Relaxed structures: PdCu

Hydrostatic pressure was applied to PdCu. The atoms and the lattice relaxed at each pressure.

PdCu (R-3m), relaxed in BLYP (Quantum ESPRESSO):
{"group": "R-3m", "cell": {"a": 2.798, "c": 12.97}, "sites": [["Cu", "3b", 0, 0, 0.5], ["Pd", "3a", 0, 0, 0]]}

PdCu (R-3m), relaxed in rSCAN (GPAW):
{"group": "R-3m", "cell": {"a": 2.71, "c": 12.678}, "sites": [["Cu", "3b", 0, 0, 0.5], ["Pd", "3a", 0, 0, 0]]}

PdCu (R-3m), relaxed in LDA (SIESTA):
{"group": "R-3m", "cell": {"a": 2.649, "c": 12.502}, "sites": [["Cu", "3b", 0, 0, 0.5], ["Pd", "3a", 0, 0, 0]]}

PdCu (R-3m), at 3 GPa, relaxed in r2SCAN (VASP):
{"group": "R-3m", "cell": {"a": 2.693, "c": 12.601}, "sites": [["Cu", "3b", 0, 0, 0.5], ["Pd", "3a", 0, 0, 0]]}

PdCu (R-3m), at 3 GPa, relaxed in PBEsol (VASP):
{"group": "R-3m", "cell": {"a": 2.668, "c": 12.562}, "sites": [["Cu", "3b", 0, 0, 0.5], ["Pd", "3a", 0, 0, 0]]}

PdCu (R-3m), at 3 GPa, relaxed in BLYP (Quantum ESPRESSO):
{"group": "R-3m", "cell": {"a": 2.776, "c": 12.888}, "sites": [["Cu", "3b", 0, 0, 0.5], ["Pd", "3a", 0, 0, 0]]}

PdCu (R-3m), at 3 GPa, relaxed in rSCAN (GPAW):
{"group": "R-3m", "cell": {"a": 2.694, "c": 12.611}, "sites": [["Cu", "3b", 0, 0, 0.5], ["Pd", "3a", 0, 0, 0]]}

PdCu (R-3m), at 3 GPa, relaxed in LDA (SIESTA):
{"group": "R-3m", "cell": {"a": 2.638, "c": 12.438}, "sites": [["Cu", "3b", 0, 0, 0.5], ["Pd", "3a", 0, 0, 0]]}

PdCu (R-3m), at 6 GPa, relaxed in r2SCAN (VASP):
{"group": "R-3m", "cell": {"a": 2.679, "c": 12.541}, "sites": [["Cu", "3b", 0, 0, 0.5], ["Pd", "3a", 0, 0, 0]]}

PdCu (R-3m), at 6 GPa, relaxed in PBEsol (VASP):
{"group": "R-3m", "cell": {"a": 2.655, "c": 12.504}, "sites": [["Cu", "3b", 0, 0, 0.5], ["Pd", "3a", 0, 0, 0]]}

PdCu (R-3m), at 6 GPa, relaxed in BLYP (Quantum ESPRESSO):
{"group": "R-3m", "cell": {"a": 2.757, "c": 12.813}, "sites": [["Cu", "3b", 0, 0, 0.5], ["Pd", "3a", 0, 0, 0]]}

PdCu (R-3m), at 6 GPa, relaxed in rSCAN (GPAW):
{"group": "R-3m", "cell": {"a": 2.68, "c": 12.55}, "sites": [["Cu", "3b", 0, 0, 0.5], ["Pd", "3a", 0, 0, 0]]}

PdCu (R-3m), at 6 GPa, relaxed in LDA (SIESTA):
{"group": "R-3m", "cell": {"a": 2.627, "c": 12.383}, "sites": [["Cu", "3b", 0, 0, 0.5], ["Pd", "3a", 0, 0, 0]]}

PdCu (R-3m), at 9 GPa, relaxed in r2SCAN (VASP):
{"group": "R-3m", "cell": {"a": 2.666, "c": 12.485}, "sites": [["Cu", "3b", 0, 0, 0.5], ["Pd", "3a", 0, 0, 0]]}

PdCu (R-3m), at 9 GPa, relaxed in PBEsol (VASP):
{"group": "R-3m", "cell": {"a": 2.643, "c": 12.449}, "sites": [["Cu", "3b", 0, 0, 0.5], ["Pd", "3a", 0, 0, 0]]}

PdCu (R-3m), at 9 GPa, relaxed in BLYP (Quantum ESPRESSO):
{"group": "R-3m", "cell": {"a": 2.739, "c": 12.745}, "sites": [["Cu", "3b", 0, 0, 0.5], ["Pd", "3a", 0, 0, 0]]}

PdCu (R-3m), at 9 GPa, relaxed in rSCAN (GPAW):
{"group": "R-3m", "cell": {"a": 2.667, "c": 12.493}, "sites": [["Cu", "3b", 0, 0, 0.5], ["Pd", "3a", 0, 0, 0]]}

PdCu (R-3m), at 9 GPa, relaxed in LDA (SIESTA):
{"group": "R-3m", "cell": {"a": 2.617, "c": 12.33}, "sites": [["Cu", "3b", 0, 0, 0.5], ["Pd", "3a", 0, 0, 0]]}
